Cubic Cu4OS from first principles

The starting structure is that of Cu2O (Pn-3m), with 1/2 of the O replaced by S in one ordered arrangement.

How was it computed?
PBEsol: plane-wave DFT (our DFT code), gave the structure
HSE06: hybrid DFT (PySCF), at the PBEsol geometry
PBE+U: plane-wave DFT (GPAW; U = 5.0 eV on Cu 3d), relaxed for itself
MACE-MPA-0: machine-learned potential, relaxed for itself

Computing times, on virtual CPUs of a shared Intel Xeon (Granite Rapids) server
Method | k-points | One run
PBEsol (our DFT code) | 5×5×5 | not given
PBE+U (GPAW) | 5×5×5 | 74 s on 2 CPUs
rSCAN (GPAW) | 5×5×5 | 1.7 min on 2 CPUs
HSE06 (PySCF) | 3×3×3 | not given
MACE-MPA-0 | n/a | under 1 s on 1 CPU
One run is the wall time to compute the 6-atom cell from scratch, at fixed geometry with those k-points, plus any analysis of its bands, orbitals and charges, which differs between methods.

The formation energy's elemental references include the S8 molecule.

Where are the atoms?
The crystal is cubic, P-43m (No. 215), with a = 4.533 Å. Its sites are O 1b (1/2, 1/2, 1/2); S 1a (0, 0, 0); Cu 4e (0.267, 0.267, 0.733).

What does the calculation predict?
Property | PBEsol | HSE06 | PBE+U | MACE-MPA-0
Band gap (eV) | 1.10 | 1.98 | 1.35 | n/a
Formation energy (eV/atom) | −0.212 | n/a | n/a | −0.266
Volume per atom (Å³) | 15.53 | n/a | 16.91 | 16.52
Harmonic-mean electron mass (m_e) | 0.170 | n/a | 0.475 | n/a
Harmonic-mean hole mass (m_e) | 0.34 | n/a | 0.64 | n/a
Highest TO phonon at Γ (cm⁻¹) | 603 | n/a | n/a | 461

In PBEsol the gap is direct; the valence edge is mainly Cu d.

What is known of its stability?
At 0 K, PBEsol finds almost no stiffness against one strain.